Li7Ni (P-6m2)

Li7Ni was built from Mg7Ni (P-6m2) by replacing Mg by Li.

Method
The DFT code relaxed the cell in PBEsol, with the DFT code's soft PAW datasets, plane waves to 420 eV, Gaussian smearing of 0.1 eV. A copy was also relaxed with the machine-learned potential MACE-MPA-0.

Computing times, on virtual CPUs of a shared AMD EPYC server
Method | k-points | One run
PBEsol | 7×7×7 | 16 s on 1 CPU
r2SCAN | 7×7×7 | 26 s on 1 CPU
HSE06 | 6×6×6 | 77 s on 2 CPUs
MACE-MPA-0 | n/a | under 1 s on 1 CPU
PBEsol+DMFT (w2dynamics) | 8×8×8 | not given
One run is the wall time to compute the 8-atom cell from scratch, at fixed geometry with those k-points, plus any analysis of its bands, orbitals and charges, which differs between methods. DMFT's k-points and times are for primitive cells, which can have fewer atoms, and one run covers its bands and all the iterations of its loop.

The properties listed below are for a state with no moment on Ni. The resistivity is only the part that phonons cause in a perfect, ordered crystal, by the Boltzmann equation with harmonic phonons and no thermal expansion. In tests, half of 74 compounds measured 1.1 to 2 times r2SCAN's value, or 1.2 to 2.1 times PBEsol's, in part from their defects. A quarter measured more, carbides often several times as much, and a few about a third less than was computed. The mean over directions is the inverse of the mean conductivity, and is near a polycrystal's value.

Properties
Method | Formation energy (eV/atom) | Volume per atom (Å³) | Resistivity from phonons at 300 K (mean over directions), in μΩ cm | Bulk modulus (GPa)
PBEsol | 0.096 | 16.00 | 28.0 | 22
MACE-MPA-0 | 0.068 | 16.44 | n/a | 23

It has no band gap in PBEsol. It has none in HSE06 either. Dynamical mean-field theory (PBEsol+DMFT in w2dynamics; U = 8.5 eV and J = 0.93 eV on Ni d) describes the paramagnet at 600 K. Such results depend on U and J. The paramagnet is a Fermi liquid. It has a mass enhancement of 1.2 and no large unscreened d moment.

Stability
At 0 K, PBEsol finds no imaginary vibration in a supercell of 96 atoms, though r2SCAN in a DFT program finds an imaginary vibration in a supercell of 96 atoms, which may only come from too few k-points. In PBEsol it is unstable against its elements.

Structure
The crystal is hexagonal (P-6m2). Its primitive cell in extended XYZ format, in Å:
8
Lattice="5.6764 0 0 -2.8382 4.9159 0 0 0 4.5874" pbc="T T T"
Li 0 0 0
Li 1.307 2.522 0
Li -1.307 2.522 0
Li 0 4.787 0
Li 4.245 0.826 2.294
Li 1.431 0.826 2.294
Li 2.838 3.263 2.294
Ni 0 3.277 2.294